Relaxed structures: SrTaIr2Al

In SrTaIr2Al, one Al atom in 5 was replaced by Si or Zn. All runs used one cell of 25 atoms, in which the atoms and the lattice relaxed.

SrTaIr2Al (I-4m2), relaxed in PBEsol (VASP):
{"group": "I-4m2", "cell": {"a": 4.208, "c": 11.144}, "sites": [["Al", "2d", 0, 0.5, 0.75], ["Ir", "4e", 0, 0, 0.3813], ["Sr", "2a", 0, 0, 0], ["Ta", "2c", 0, 0.5, 0.25]]}

Si substituting for Al in SrTaIr2Al (I-4m2), 1 in 5, relaxed in r2SCAN (VASP):
{"group": "I-4", "cell": {"a": 9.431, "c": 11.253}, "sites": [["Al", "8g", 0.0998, 0.8009, 0.2468], ["Ir", "4e", 0, 0, 0.3784], ["Ir", "8g", 0.0959, 0.3081, 0.8799], ["Ir", "8g", 0.1023, 0.3009, 0.1199], ["Si", "2d", 0, 0.5, 0.75], ["Sr", "2a", 0, 0, 0], ["Sr", "8g", 0.1011, 0.2982, 0.4986], ["Ta", "2c", 0, 0.5, 0.25], ["Ta", "8g", 0.0995, 0.7978, 0.7507]]}

Si substituting for Al in SrTaIr2Al (I-4m2), 1 in 5, relaxed in PBEsol (VASP):
{"group": "I-4", "cell": {"a": 9.38, "c": 11.149}, "sites": [["Al", "8g", 0.1, 0.8011, 0.2466], ["Ir", "4e", 0, 0, 0.3799], ["Ir", "8g", 0.0957, 0.3084, 0.8812], ["Ir", "8g", 0.1024, 0.3009, 0.1187], ["Si", "2d", 0, 0.5, 0.75], ["Sr", "2a", 0, 0, 0], ["Sr", "8g", 0.1011, 0.2982, 0.4985], ["Ta", "2c", 0, 0.5, 0.25], ["Ta", "8g", 0.0995, 0.7977, 0.7506]]}

Zn substituting for Al in SrTaIr2Al (I-4m2), 1 in 5, relaxed in r2SCAN (VASP):
{"group": "I-4", "cell": {"a": 9.458, "c": 11.221}, "sites": [["Al", "8g", 0.0991, 0.8004, 0.2498], ["Ir", "4e", 0, 0, 0.38], ["Ir", "8g", 0.1013, 0.2989, 0.1209], ["Ir", "8g", 0.1029, 0.2945, 0.8832], ["Sr", "2a", 0, 0, 0], ["Sr", "8g", 0.0993, 0.3018, 0.5009], ["Ta", "2c", 0, 0.5, 0.25], ["Ta", "8g", 0.099, 0.7979, 0.7493], ["Zn", "2d", 0, 0.5, 0.75]]}

Zn substituting for Al in SrTaIr2Al (I-4m2), 1 in 5, relaxed in PBEsol (VASP):
{"group": "I-4", "cell": {"a": 9.4, "c": 11.135}, "sites": [["Al", "8g", 0.099, 0.8005, 0.2497], ["Ir", "4e", 0, 0, 0.3811], ["Ir", "8g", 0.1014, 0.2989, 0.1198], ["Ir", "8g", 0.1026, 0.295, 0.8843], ["Sr", "2a", 0, 0, 0], ["Sr", "8g", 0.0993, 0.3018, 0.5008], ["Ta", "2c", 0, 0.5, 0.25], ["Ta", "8g", 0.0989, 0.7976, 0.7493], ["Zn", "2d", 0, 0.5, 0.75]]}
